Crystal record: Y3Zn2 (Cmmm)

This crystal was derived from Y3Cu2 (Cmmm) by replacing Cu by Zn.

Method
Structure relaxed by r2SCAN in a DFT program. Relaxed separately: the hybrid HSE06.

Computing times, on virtual CPUs of a shared AMD EPYC server
Method | k-points | One run
r2SCAN | 9×9×10 | 62 s on 1 CPU
r2SCAN+SOC | 9×9×10 | 86 s on 2 CPUs
HSE06 | 7×7×8 | 49 s on 6 CPUs
One run is the wall time to compute the 5-atom cell from scratch, at fixed geometry with those k-points, plus any analysis of its bands, orbitals and charges, which differs between methods.

The plasma energy is the unscreened one, from the bands' slopes on the Fermi surface, which was sampled on a fine grid of its own, and not on the k-mesh. It is not the plasmon's energy, which is shifted by transitions between bands. Among metals that have been measured, Drude fits to optical data mostly come within 10% of such values for simple and noble metals. They are up to about 40% lower for transition metals and their compounds, and lower still for strongly correlated ones. The mean over directions is a root mean square. The product ρλ of resistivity and mean free path follows from the Fermi surface alone, which was sampled on a fine grid of its own, and not on the k-mesh. It assumes one mean free path λ for all electrons, and gives neither ρ nor λ by itself. The smaller it is, the less resistivity a thin film's or wire's surfaces add. As a guide to real films it is rough: among metals that have been measured, fits to resistivity against thickness match it for some, and are larger for most, at times tenfold. The mean over directions is a harmonic one. HSE06 tends to make a metal's bands too wide and its moments too large, so a GGA is often nearer to measurement.

Structure
The crystal is orthorhombic (Cmmm). Its primitive cell in extended XYZ format, in Å:
5
Lattice="2.1895 -7.6629 0 2.1895 7.6629 0 0 0 3.8324" pbc="T T T"
Zn 2.189 -4.592 0
Zn 2.189 4.592 0
Y 0 0 0
Y 2.189 -2.152 1.916
Y 2.189 2.152 1.916

Properties
Property | Method and value
Formation energy (eV/atom) | r2SCAN gives −0.257, HSE06 gives −0.244
Volume per atom (Å³) | r2SCAN gives 25.72, HSE06 gives 26.16
Drude plasma energy (mean over directions), in eV | r2SCAN gives 3.17
Resistivity times mean free path, ρλ (mean over directions), in 10⁻¹⁶ Ω m² | r2SCAN gives 16.2

It has no band gap in r2SCAN, and the states at the Fermi level are mainly Y d. It has none in HSE06 either.

Stability
At 0 K, PBEsol in a DFT program finds an imaginary vibration in a supercell of 180 atoms, which may only come from too few k-points.